Crystal record: RuNi2Ge6 (P-3m1)

This crystal was modelled from RuNi2Si6 (P-3m1; itself made from NiSi2 by substitution) by replacing Si by Ge.

How was it computed?
PBEsol: plane-wave DFT (VASP), gave the structure
PET-OMat-S: machine-learned potential, relaxed for itself
LAK: meta-GGA DFT (VASP), relaxed for itself
PBE: plane-wave DFT (GPAW), relaxed for itself

Computing times, on virtual CPUs of a shared server
Method | k-points | One run
PBEsol (VASP) | 9×9×3 | not given
PBE (GPAW) | 9×9×3 | 2.1 min on 2 CPUs
LAK (VASP) | 9×9×3 | not given
PET-OMat-S | n/a | under 1 s on 1 CPU
One run is the wall time to compute the 9-atom cell from scratch, at fixed geometry with those k-points, plus any analysis of its bands, orbitals and charges, which differs between methods.

The density of states is a broadened average over interpolated bands, and can be 20% or more from the value at the Fermi level itself. The properties listed below are for a state with no moment on Ni.

Where are the atoms?
The crystal is trigonal (P-3m1). Its primitive cell in POSCAR format:
RuNi2Ge6
1.0
2.0292 -3.5146 0
2.0292 3.5146 0
0 0 9.8978
Ge Ni Ru
6 2 1
Direct
0.6667 0.3333 0.9098
0 0 0.7438
0.3333 0.6667 0.586
0.6667 0.3333 0.414
0 0 0.2562
0.3333 0.6667 0.0902
0.6667 0.3333 0.6597
0.3333 0.6667 0.3403
0 0 0

What does the calculation predict?
Property | PBEsol | PET-OMat-S | LAK | PBE
Formation energy (eV/atom) | −0.185 | −0.141 | −0.017 | −0.143
Volume per atom (Å³) | 15.69 | 16.23 | 16.48 | 16.36
Bulk modulus (GPa) | n/a | 112 | n/a | n/a
Density of states at E_F (states/eV per atom) | 0.41 | n/a | 0.37 | 0.43
Shear modulus (GPa) | n/a | 26 | n/a | n/a
Debye temperature from elasticity (K) | n/a | 251 | n/a | n/a

It has no band gap in PBEsol. With 12×12×4 k-points in place of 9×9×3, PBEsol gives a density of states at E_F of 0.45 states/eV per atom.

What is known of its stability?
At 0 K, local-orbital LDA in the program SIESTA finds no imaginary vibration at the zone centre.